Ba2RuFeO6 (Fm-3m)

The starting structure is a calculated one from the Alexandria database (agm002298956).

How was it computed?
Structure relaxed by r2SCAN in the program VASP. Also run on that structure: the hybrid HSE06 (VASP). Relaxed separately: PBEsol (VASP).

Computing times, on virtual CPUs of a shared AMD EPYC server
Method | k-points | One run
r2SCAN (VASP) | 7×7×7 | not given
r2SCAN (GPAW) | 7×7×7 | 4.6 min on 8 CPUs
PBEsol (VASP) | 7×7×7 | not given
v2-sregTM (VASP) | 7×7×7 | not given
r2SCAN+rVV10 (VASP) | 7×7×7 | not given
HSE06 (VASP) | 3×3×3 | not given
PBEsol+DMFT (w2dynamics) | 8×8×8 | not given
One run is the wall time to compute the 10-atom cell from scratch, at fixed geometry with those k-points, plus any analysis of its bands, orbitals and charges, which differs between methods. Semilocal runs correct the energies, forces and stresses of HSE06 (VASP) for a coarse k-mesh, and a single run's time leaves them out. DMFT's k-points and times are for primitive cells, which can have fewer atoms, and one run covers its bands and all the iterations of its loop.

The HSE06 k-mesh is coarse, which can put its gap about 0.05 eV off. Bulk Ba2RuFeO6 was computed with parallel spins. At its relaxed geometry under PBEsol, one antiparallel start ends within 15 meV per magnetic atom, so the true order is left open. That test may not hold for r2SCAN, which finds much larger moments.

Where are the atoms?
data_Ba2RuFeO6
_symmetry_space_group_name_H-M 'Fm-3m'
_symmetry_Int_Tables_number 225
_cell_length_a 8.035
_cell_length_b 8.035
_cell_length_c 8.035
_cell_angle_alpha 90
_cell_angle_beta 90
_cell_angle_gamma 90
loop_
_atom_site_label
_atom_site_fract_x
_atom_site_fract_y
_atom_site_fract_z
O1 0 0 0.2535
Fe1 0 0 0
Ru1 0 0 0.5
Ba1 0.25 0.25 0.25

What does the calculation predict?
Band gap (eV): r2SCAN gives 0.18, HSE06 gives 1.39, PBEsol gives 0.00
Formation energy (eV/atom): r2SCAN gives −2.218
Spin moment per atom (μB): r2SCAN gives 0.80, HSE06 gives 0.80, PBEsol gives 0.46
Volume per atom (Å³): r2SCAN gives 12.97

The r2SCAN gap is so narrow that the bands may be crossed or inverted. Dynamical mean-field theory (PBEsol+DMFT in w2dynamics; U = 7.2 eV and J = 0.82 eV on Fe d; U = 4.8 eV and J = 0.62 eV on Ru d; a static U of 8 eV on O p) describes the paramagnet at 600 K. Such results depend on U and J, and a gap is typically 0.6 eV off. The paramagnet is an insulator, whose states are 45% Fe and Ru d just below the gap and 74% just above. It has a gap of about 0.9 eV and unscreened d moments of up to 4.6 μB.

What is known of its stability?
At 0 K, the machine-learned potential PET-OMat-S finds no imaginary vibration in a supercell of 80 atoms.